Orthorhombic Pb2Ti2O5S from first principles

The starting structure is that of PbTiO3 (P4mm), with 1/6 of the O replaced by S in one ordered arrangement.

How was it computed?
PBE: plane-wave DFT, gave the structure
HSEsol: hybrid DFT, at the PBE geometry
SevenNet-0: machine-learned potential, relaxed for itself
r2SCAN+rVV10: meta-GGA DFT, relaxed for itself

Computing times, on virtual CPUs of a shared Intel Xeon (Granite Rapids) server
Method | k-points | One run
PBE | 7×4×4 | 38 s on 1 CPU
r2SCAN+rVV10 | 7×4×4 | 96 s on 1 CPU
HSEsol | 4×2×2 | 2.2 min on 1 CPU
SevenNet-0 | n/a | under 1 s on 1 CPU
One run is the wall time to compute the 10-atom cell from scratch, at fixed geometry with those k-points, plus any analysis of its bands, orbitals and charges, which differs between methods.

Spin-orbit coupling is left out of the properties listed below, though the crystal holds Pb. The formation energy's elemental references include the S8 molecule.

What does the calculation predict?
Band gap (eV): PBE gives 1.70, HSEsol gives 2.72, r2SCAN+rVV10 gives 1.84
Formation energy (eV/atom): PBE gives −2.069, SevenNet-0 gives −2.127, r2SCAN+rVV10 gives −2.327
Volume per atom (Å³): PBE gives 15.99, SevenNet-0 gives 15.88, r2SCAN+rVV10 gives 14.97
Bulk modulus (GPa): PBE gives 60, SevenNet-0 gives 62
Shear modulus (GPa): PBE gives 22, SevenNet-0 gives 29
Debye temperature from elasticity (K): PBE gives 246, SevenNet-0 gives 281

What is known of its stability?
At 0 K, PBE finds no imaginary vibration at the zone centre.

Where are the atoms?
Orthorhombic, Amm2 (No. 38), with a = 3.720 Å, b = 8.809 Å, c = 9.761 Å
O 4d (0, 0.225, 0.268), 4e (1/2, 0.189, 0.028), 2b (1/2, 0, 0.273)
S 2b (1/2, 0, 0.695)
Ti 4e (1/2, 0.211, 0.202)
Pb 2a (0, 0, 0.914), 2a (0, 0, 0.431)

Ti has 4 O at 1.72 to 1.98 and 1 S at 2.54 Å.